Relaxed structures: Cd2Mn3O8

Biaxial strain was applied to Cd2Mn3O8 in the (010) plane. Positive strain is tensile. The atoms and the rest of the lattice relaxed, so that the only stress is the imposed one.

Cd2Mn3O8 (C2/m), spin-polarized, relaxed in LDA (GPAW):
{"group": "C2/m", "cell": {"a": 10.619, "b": 5.723, "c": 4.861, "beta": 109.29}, "sites": [["Cd", "4i", 0.2212, 0.5, 0.1623], ["Mn", "2a", 0, 0, 0], ["Mn", "4h", 0, 0.2589, 0.5], ["O", "4i", 0.0982, 0, 0.4033], ["O", "4i", 0.1034, 0.5, 0.4508], ["O", "8j", 0.1033, 0.2227, 0.8907]]}

Cd2Mn3O8 (C2/m), -3% biaxial strain in the (010) plane, spin-polarized, relaxed in LDA (GPAW):
{"group": "C2/m", "cell": {"a": 10.301, "b": 5.873, "c": 4.715, "beta": 109.33}, "sites": [["Cd", "4i", 0.2188, 0.5, 0.153], ["Mn", "2a", 0, 0, 0], ["Mn", "4h", 0, 0.2598, 0.5], ["O", "4i", 0.1004, 0, 0.4081], ["O", "4i", 0.106, 0.5, 0.4592], ["O", "8j", 0.105, 0.2205, 0.8968]]}

Cd2Mn3O8 (C2/m), -1.5% biaxial strain in the (010) plane, spin-polarized, relaxed in LDA (GPAW):
{"group": "C2/m", "cell": {"a": 10.461, "b": 5.795, "c": 4.788, "beta": 109.33}, "sites": [["Cd", "4i", 0.2202, 0.5, 0.1583], ["Mn", "2a", 0, 0, 0], ["Mn", "4h", 0, 0.2594, 0.5], ["O", "4i", 0.0993, 0, 0.4056], ["O", "4i", 0.1046, 0.5, 0.4546], ["O", "8j", 0.1041, 0.2216, 0.8937]]}

Cd2Mn3O8 (C2/m), +1.5% biaxial strain in the (010) plane, spin-polarized, relaxed in LDA (GPAW):
{"group": "C2/m", "cell": {"a": 10.779, "b": 5.66, "c": 4.934, "beta": 109.33}, "sites": [["Cd", "4i", 0.2218, 0.5, 0.1654], ["Mn", "2a", 0, 0, 0], ["Mn", "4h", 0, 0.2585, 0.5], ["O", "4i", 0.097, 0, 0.4014], ["O", "4i", 0.1023, 0.5, 0.4478], ["O", "8j", 0.1024, 0.2236, 0.8881]]}

Cd2Mn3O8 (C2/m), +3% biaxial strain in the (010) plane, spin-polarized, relaxed in LDA (GPAW):
{"group": "C2/m", "cell": {"a": 10.939, "b": 5.604, "c": 5.007, "beta": 109.33}, "sites": [["Cd", "4i", 0.222, 0.5, 0.1672], ["Mn", "2a", 0, 0, 0], ["Mn", "4h", 0, 0.258, 0.5], ["O", "4i", 0.0958, 0, 0.3996], ["O", "4i", 0.1012, 0.5, 0.4454], ["O", "8j", 0.1016, 0.2244, 0.8857]]}

Cd2Mn3O8 (C2/m), +3% biaxial strain in the (010) plane, other dimensions held, spin-polarized, relaxed in LDA (GPAW):
{"group": "C2/m", "cell": {"a": 10.939, "b": 5.724, "c": 5.007, "beta": 109.33}, "sites": [["Cd", "4i", 0.2204, 0.5, 0.1625], ["Mn", "2a", 0, 0, 0], ["Mn", "4h", 0, 0.2581, 0.5], ["O", "4i", 0.0946, 0, 0.4], ["O", "4i", 0.0997, 0.5, 0.444], ["O", "8j", 0.1018, 0.2221, 0.886]]}
